Hexagonal TiAu2Al from first principles

TiAu2Al was derived from ZrAu2Al (P63/mmc) by replacing Zr by Ti.

Method
The geometry is from r2SCAN (our DFT code, 500 eV cutoff) under symmetry constraints. Values from the hybrid HSE06 (our DFT code), PBEsol (our DFT code) and r2SCAN+SOC (our DFT code) follow a separate relaxation.

Computing times, on virtual CPUs of a shared AMD EPYC server
Method | k-points | One run
r2SCAN (our DFT code) | 10×10×4 | 52 s on 1 CPU
r2SCAN (VASP) | 10×10×4 | not given
PBEsol (our DFT code) | 10×10×4 | 28 s on 1 CPU
r2SCAN+SOC (our DFT code) | 10×10×4 | 58 s on 2 CPUs
HSE06 (our DFT code) | 8×8×3 | 34 s on 4 CPUs
HSEsol (our DFT code) | 8×8×3 | 34 s on 4 CPUs
One run is the wall time to compute the 8-atom cell from scratch, at fixed geometry with those k-points, plus any analysis of its bands, orbitals and charges, which differs between methods.

HSE06 tends to make a metal's bands too wide and its moments too large, so a GGA is often nearer to measurement. The density of states is a broadened average over interpolated bands, and can be 20% or more from the value at the Fermi level itself.

Structure
data_TiAu2Al
_symmetry_space_group_name_H-M 'P63/mmc'
_symmetry_Int_Tables_number 194
_cell_length_a 4.358
_cell_length_b 4.358
_cell_length_c 8.387
_cell_angle_alpha 90
_cell_angle_beta 90
_cell_angle_gamma 120
loop_
_atom_site_label
_atom_site_fract_x
_atom_site_fract_y
_atom_site_fract_z
Al1 0 0 0
Ti1 0.3333 0.6667 0.25
Au1 0.6667 0.3333 0.0881

Properties
Property | Method and value
Formation energy (eV/atom) | r2SCAN gives −0.418, HSE06 gives −0.380, PBEsol gives −0.432, r2SCAN+SOC gives −0.459
Volume per atom (Å³) | r2SCAN gives 17.24, HSE06 gives 17.17, PBEsol gives 16.98, r2SCAN+SOC gives 17.13
Bulk modulus (GPa) | PBEsol gives 153
Density of states at E_F (states/eV per atom) | r2SCAN gives 0.64, HSE06 gives 0.45, PBEsol gives 0.62, r2SCAN+SOC gives 0.64
Shear modulus (GPa) | PBEsol gives 55
Debye temperature from elasticity (K) | PBEsol gives 286
Highest phonon at Γ (cm⁻¹) | PBEsol gives 310

It has no band gap in r2SCAN, and the states at the Fermi level are mainly Ti d. It has none in HSE06 or HSEsol either. VdW-DF2 in the program VASP disagrees on the volume per atom, giving 19.14 Å³.

Stability
At 0 K, PBEsol finds an imaginary vibration in a supercell of 256 atoms, which may only come from too few k-points.